Crystal record: Cr8TlO13 (R-3)

The starting structure is that of NaTi8O13 (R-3), with Ti replaced by Cr, and Na replaced by Tl.

Method
VASP relaxed the atoms and the lattice in PBE+U, with PBE PAW potentials (O, Cr_pv, Tl_d), a 520 eV cutoff, Gaussian smearing of 0.05 eV, U = 3.7 eV on Cr d and 4×4×4 k-points along the computed cell's own vectors. r2SCAN was run once at that geometry, with no U, from the same starting spins. Its potential for Cr has the 3p shell in the core. The spins are collinear and spin–orbit coupling is left out, so no moment has an orbital part. An atom's moment is the part within a sphere round it, so the atoms' moments needn't add up to the cell's. In a test, such moments on V to Ni lay typically 0.2 to 0.4 μB from measured ordered moments. In a test, a search of spin orders like the one below ended with antiparallel spins for three in four known antiferromagnets, and with parallel ones for seven in eight ferromagnets.

Computing times, on virtual CPUs of a shared server
Method | k-points | Work | Runs | Total CPU time
PBE+U (VASP) | 4×4×4 | 1 cell of 22 atoms, relaxed | 5 | 2 h
r2SCAN (VASP) | 4×4×4 | 1 cell of 22 atoms, fixed geometry | 1 | 32 min
A total includes any relaxation, mostly from another method's geometry, and further runs for band edges, spin states, other properties or references, whose cells and meshes can differ.

In a metal, r2SCAN tends to overstate moments. The PBE+U formation energy is against the pure elements, each relaxed by the same method but with no U on Cr. It includes the fitted corrections of Wang et al. (2021) that the Materials Project uses: −0.687 eV for each O and −1.999 eV for each Cr. In a test on known compounds, such values lay typically 0.05 eV per atom from measured enthalpies, and over 0.18 in one case of ten. It doesn't show whether the crystal is stable against other compounds.

Structure
The crystal is trigonal (R-3). Its 22-atom cell in POSCAR format:
Cr8TlO13
1.0
3.9199 2.2631 4.6981
-3.9199 2.2631 4.6981
0 -4.5263 4.6981
O Cr Tl
13 8 1
Direct
0 0 0
0.1778 0.2407 0.585
0.585 0.1778 0.2407
0.2407 0.585 0.1778
0.8222 0.7593 0.415
0.415 0.8222 0.7593
0.7593 0.415 0.8222
0.3525 0.193 0.9606
0.9606 0.3525 0.193
0.193 0.9606 0.3525
0.6475 0.807 0.0394
0.0394 0.6475 0.807
0.807 0.0394 0.6475
0.6714 0.1349 0.941
0.941 0.6714 0.1349
0.1349 0.941 0.6714
0.3286 0.8651 0.059
0.059 0.3286 0.8651
0.8651 0.059 0.3286
0.2633 0.2633 0.2633
0.7367 0.7367 0.7367
0.5 0.5 0.5

Spin moments in μB, in the same order of atoms:
PBE+U: −0.01 −0.09 −0.09 −0.09 −0.09 −0.09 −0.09 −0.06 −0.06 −0.06 −0.06 −0.06 −0.06 2.92 2.92 2.92 2.92 2.92 2.92 2.90 2.90 −0.04
r2SCAN: 0.04 −0.03 −0.03 −0.03 −0.03 −0.03 −0.03 −0.02 −0.02 −0.02 −0.02 −0.02 −0.02 2.83 2.83 2.83 2.83 2.83 2.83 2.81 2.81 −0.01

Results
Net spin moment of the 22-atom cell: PBE+U gives 23.00 μB, r2SCAN gives 22.99 μB
Formation energy: PBE+U gives −2.138 eV/atom
Volume: PBE+U gives 11.37 Å³ per atom

In PBE+U the state given has parallel spins, and no gap or one of under 0.1 eV. Its spins started with sizes of 4 μB on Cr. The crystal was first relaxed from a start with parallel spins, and two other patterns of signs were then tried at that geometry. The first state is the one given. The nearest other had antiparallel spins that cancel, and lay 36 meV per atom of Cr above it. An order that wasn't tried may lie lower. The relaxation kept the symmetry of the atoms and their starting spins. Any distortions of under 0.02 Å were then averaged out.